Relaxed structures: CdZnSeS

In CdZnSeS, one S atom in 8 was replaced by P or As. All runs used one cell of 32 atoms, in which the atoms and the lattice relaxed.

P substituting for S in CdZnSeS (Pmm2), 1 in 8, relaxed in PBE:
{"group": "Fmm2", "cell": {"a": 16.248, "b": 16.479, "c": 11.791}, "sites": [["Cd", "8c", 0, 0.1215, 0.6356], ["Cd", "8c", 0, 0.1249, 0.1302], ["Cd", "16e", 0.249, 0.1248, 0.6324], ["P", "4a", 0, 0, 0.7633], ["S", "4a", 0, 0, 0.2605], ["S", "8b", 0.25, 0.25, 0.2615], ["S", "8c", 0, 0.2493, 0.2606], ["S", "8d", 0.2489, 0, 0.2619], ["Se", "16e", 0.1242, 0.1254, 0.4872], ["Se", "16e", 0.1261, 0.1251, 0.9877], ["Zn", "8d", 0.1236, 0, 0.8657], ["Zn", "8d", 0.1243, 0, 0.3696], ["Zn", "16e", 0.1245, 0.2497, 0.8691]]}

As substituting for S in CdZnSeS (Pmm2), 1 in 8, relaxed in PBE:
{"group": "Fmm2", "cell": {"a": 16.339, "b": 16.513, "c": 11.793}, "sites": [["As", "4a", 0, 0, 0.7639], ["Cd", "8c", 0, 0.1243, 0.1297], ["Cd", "8c", 0, 0.1259, 0.6319], ["Cd", "16e", 0.2491, 0.1252, 0.6325], ["S", "4a", 0, 0, 0.2607], ["S", "8b", 0.25, 0.25, 0.2617], ["S", "8c", 0, 0.2481, 0.2614], ["S", "8d", 0.2469, 0, 0.2614], ["Se", "16e", 0.1251, 0.1254, 0.487], ["Se", "16e", 0.1262, 0.1256, 0.9883], ["Zn", "8d", 0.1234, 0, 0.3697], ["Zn", "8d", 0.129, 0, 0.8683], ["Zn", "16e", 0.1249, 0.2499, 0.8689]]}
